Cubic PtMg7 from first principles

PtMg7 was derived from PtZn7 (Fm-3m) by replacing Zn by Mg.

Method
The geometry is from r2SCAN (VASP, 520 eV cutoff) under symmetry constraints. Values from the machine-learned potential SevenNet-l3i5 follow a separate relaxation.

Computing times, on virtual CPUs of a shared Intel Xeon server
Method | k-points | One run
r2SCAN (VASP) | 8×8×8 | 5.5 min on 1 CPU
TM (VASP) | 8×8×8 | 12 min on 1 CPU
HSE06 (VASP) | 6×6×6 | 4.4 min on 6 CPUs
SevenNet-l3i5 | n/a | under 1 s on 1 CPU
One run is the wall time to compute the 8-atom cell from scratch, at fixed geometry with those k-points, plus any analysis of its bands, orbitals and charges, which differs between methods. HSE06 (VASP) takes its exact exchange from every second k-point along each axis.

The density of states is a broadened average over interpolated bands, and can be 20% or more from the value at the Fermi level itself.

Structure
Cubic, Fm-3m (No. 225), with a = 8.566 Å
Mg 4b (0, 0, 1/2), 24d (0, 1/4, 1/4)
Pt 4a (0, 0, 0)

Properties
Property | r2SCAN | SevenNet-l3i5
Formation energy (eV/atom) | −0.175 | −0.159
Volume per atom (Å³) | 19.64 | 20.03
Bulk modulus (GPa) | n/a | 58
Density of states at E_F (states/eV per atom) | 0.35 | n/a

It has no band gap in r2SCAN. It has none in HSE06 either.

Stability
At 0 K, SevenNet-l3i5 finds it unstable, with imaginary vibration at the zone centre (down to 29i cm⁻¹).